Relaxed structures: AlGaPAs

In AlGaPAs, a fraction x of the Ga atoms was replaced by In. Every composition used one cell of 12 atoms with 3 of these sites, and the atoms and the lattice relaxed.

AlGaPAs (Cm), relaxed in PBEsol:
{"group": "Cm", "cell": {"a": 6.807, "b": 3.93, "c": 6.811, "beta": 109.45}, "sites": [["Al", "2a", 0.0023, 0.5, 0.5071], ["As", "2a", 0.1247, 0, 0.3742], ["Ga", "2a", 0.4977, 0.5, 0.993], ["P", "2a", 0.1252, 0.5, 0.8756]]}

AlInPAs (Cm), relaxed in PBEsol:
{"group": "Cm", "cell": {"a": 7.079, "b": 4.087, "c": 7.058, "beta": 109.52}, "sites": [["Al", "2a", 0.4981, 0, 0.4943], ["As", "2a", 0.3701, 0.5, 0.6101], ["In", "2a", 0.0018, 0, 0.0055], ["P", "2a", 0.38, 0, 0.1401]]}
